Computed properties of Sr2SbSnBi (P21/m)

Sr2SbSnBi was built from Sr2SbSnAs (P21/m) by replacing As by Bi.

Structure relaxed by r2SCAN in our DFT code. Also run on that structure: the hybrid HISS (our DFT code). Relaxed separately: PBEsol (our DFT code) and the machine-learned potential PET-MAD-S 1.6.

Computing times, on virtual CPUs of a shared AMD EPYC server
Method | k-points | One run
r2SCAN (our DFT code) | 4×6×3 | 2 min on 1 CPU
PBEsol (our DFT code) | 4×6×3 | 62 s on 1 CPU
rMS-RPBEl (VASP) | 4×6×3 | not given
r2SCAN+D3(BJ) (VASP) | 4×6×3 | not given
HSE06 (our DFT code) | 2×3×2 | 93 s on 1 CPU
HISS (our DFT code) | 2×3×2 | 92 s on 1 CPU
PET-MAD-S 1.6 | n/a | under 1 s on 1 CPU
One run is the wall time to compute the 10-atom cell from scratch, at fixed geometry with those k-points, plus any analysis of its bands, orbitals and charges, which differs between methods.

Spin-orbit coupling is left out of the properties listed below, though the crystal holds Bi and Sb. HISS is a doubly range-separated hybrid on PBE, with exact exchange only at middle range.

The crystal is monoclinic (P21/m). Its primitive cell in extended XYZ format, in Å:
10
Lattice="7.1063 0 -0.13 0 4.7179 0 -3.401 0 11.2801" pbc="T T T"
Bi 3.914 3.538 8.914
Bi -0.208 1.179 2.236
Sr -0.078 3.538 4.56
Sr 3.784 1.179 6.59
Sr 5.41 3.538 0.325
Sr -1.705 1.179 10.825
Sn -0.181 3.538 8.743
Sn 3.886 1.179 2.407
Sb 3.465 3.538 4.131
Sb 0.241 1.179 7.019

Property | r2SCAN | HISS | PBEsol | PET-MAD-S 1.6
Band gap (eV) | 0.00 | 0.18 | 0.00 | n/a
Formation energy (eV/atom) | −0.753 | n/a | −0.623 | −0.761
Volume per atom (Å³) | 37.61 | n/a | 35.92 | 37.46
Bulk modulus (GPa) | n/a | n/a | 29 | 28
Shear modulus (GPa) | n/a | n/a | 10 | 13
Debye temperature from elasticity (K) | n/a | n/a | 131 | 151
Highest TO phonon at Γ (cm⁻¹) | 156 | n/a | 141 | 153

It has no band gap in r2SCAN.

At 0 K, r2SCAN finds no imaginary vibration at the zone centre.